MoSiAs (P4/nmm)

MoSiAs was modelled from NbSiAs (P4/nmm) by replacing Nb by Mo.

Structure relaxed by PBE in the program VASP. Relaxed separately: the machine-learned potential MACE-MPA-0 and PBEsol (Quantum ESPRESSO).

Computing times, on virtual CPUs of a shared server
Method | k-points | One run
PBE (VASP) | 11×11×5 | not given
PBEsol (Quantum ESPRESSO) | 11×11×5 | 1.9 min on 2 CPUs
r2SCAN (VASP) | 11×11×5 | not given
MACE-MPA-0 | n/a | under 1 s on 1 CPU
One run is the wall time to compute the 6-atom cell from scratch, at fixed geometry with those k-points, plus any analysis of its bands, orbitals and charges, which differs between methods.

The density of states is a broadened average over interpolated bands, and can be 20% or more from the value at the Fermi level itself.

Property | Method and value
Formation energy (eV/atom) | PBE gives −0.262, MACE-MPA-0 gives −0.313, PBEsol gives −0.332
Volume per atom (Å³) | PBE gives 15.57, MACE-MPA-0 gives 15.46, PBEsol gives 15.10
Bulk modulus (GPa) | PBE gives 160, MACE-MPA-0 gives 187
Density of states at E_F (states/eV per atom) | PBE gives 0.59, PBEsol gives 0.57
Shear modulus (GPa) | PBE gives 84, MACE-MPA-0 gives 82
Debye temperature from elasticity (K) | PBE gives 457, MACE-MPA-0 gives 454
Highest phonon at Γ (cm⁻¹) | PBE gives 434, MACE-MPA-0 gives 349

It has no band gap in PBE, and the states at the Fermi level are mainly Mo d.

At 0 K, PBE finds no imaginary vibration at the zone centre.

The crystal is tetragonal (P4/nmm). Its primitive cell in extended XYZ format, in Å:
6
Lattice="3.4725 0 0 0 3.4725 0 0 0 7.7479" pbc="T T T"
Si 1.736 1.736 0
Si 0 0 0
As 1.736 0 4.752
As 0 1.736 2.996
Mo 0 1.736 5.854
Mo 1.736 0 1.894